Relaxed structures: NiAl

In NiAl, one Al atom in 16 was replaced by Mg, Mo or Pd. All runs used one cell of 32 atoms, in which the atoms and the lattice relaxed.

Mg substituting for Al in NiAl (Pm-3m), 1 in 16, relaxed in r2SCAN (VASP):
{"group": "Fm-3m", "cell": {"a": 11.477}, "sites": [["Al", "4a", 0, 0, 0], ["Al", "8c", 0.25, 0.25, 0.25], ["Al", "24d", 0, 0.25, 0.25], ["Al", "24e", 0, 0, 0.25], ["Mg", "4b", 0, 0, 0.5], ["Ni", "32f", 0.1249, 0.1249, 0.1249], ["Ni", "32f", 0.1277, 0.1277, 0.3723]]}

Mg substituting for Al in NiAl (Pm-3m), 1 in 16, relaxed in PBEsol (Quantum ESPRESSO):
{"group": "Fm-3m", "cell": {"a": 11.482}, "sites": [["Al", "4a", 0, 0, 0], ["Al", "8c", 0.25, 0.25, 0.25], ["Al", "24d", 0, 0.25, 0.25], ["Al", "24e", 0, 0, 0.2503], ["Mg", "4b", 0, 0, 0.5], ["Ni", "32f", 0.1249, 0.1249, 0.1249], ["Ni", "32f", 0.1279, 0.1279, 0.3721]]}

Mo substituting for Al in NiAl (Pm-3m), 1 in 16, relaxed in r2SCAN (VASP):
{"group": "Fm-3m", "cell": {"a": 11.492}, "sites": [["Al", "4a", 0, 0, 0], ["Al", "8c", 0.25, 0.25, 0.25], ["Al", "24d", 0, 0.25, 0.25], ["Al", "24e", 0, 0, 0.2481], ["Mo", "4b", 0, 0, 0.5], ["Ni", "32f", 0.1251, 0.1251, 0.1251], ["Ni", "32f", 0.1252, 0.1252, 0.3748]]}

Mo substituting for Al in NiAl (Pm-3m), 1 in 16, relaxed in PBEsol (Quantum ESPRESSO):
{"group": "Fm-3m", "cell": {"a": 11.491}, "sites": [["Al", "4a", 0, 0, 0], ["Al", "8c", 0.25, 0.25, 0.25], ["Al", "24d", 0, 0.25, 0.25], ["Al", "24e", 0, 0, 0.249], ["Mo", "4b", 0, 0, 0.5], ["Ni", "32f", 0.1249, 0.1249, 0.1249], ["Ni", "32f", 0.1252, 0.1252, 0.3748]]}

Pd substituting for Al in NiAl (Pm-3m), 1 in 16, relaxed in r2SCAN (VASP):
{"group": "Fm-3m", "cell": {"a": 11.47}, "sites": [["Al", "4a", 0, 0, 0], ["Al", "8c", 0.25, 0.25, 0.25], ["Al", "24d", 0, 0.25, 0.25], ["Al", "24e", 0, 0, 0.2556], ["Ni", "32f", 0.1238, 0.1238, 0.1238], ["Ni", "32f", 0.1297, 0.1297, 0.3703], ["Pd", "4b", 0, 0, 0.5]]}

Pd substituting for Al in NiAl (Pm-3m), 1 in 16, relaxed in PBEsol (Quantum ESPRESSO):
{"group": "Fm-3m", "cell": {"a": 11.47}, "sites": [["Al", "4a", 0, 0, 0], ["Al", "8c", 0.25, 0.25, 0.25], ["Al", "24d", 0, 0.25, 0.25], ["Al", "24e", 0, 0, 0.2562], ["Ni", "32f", 0.1238, 0.1238, 0.1238], ["Ni", "32f", 0.1297, 0.1297, 0.3703], ["Pd", "4b", 0, 0, 0.5]]}
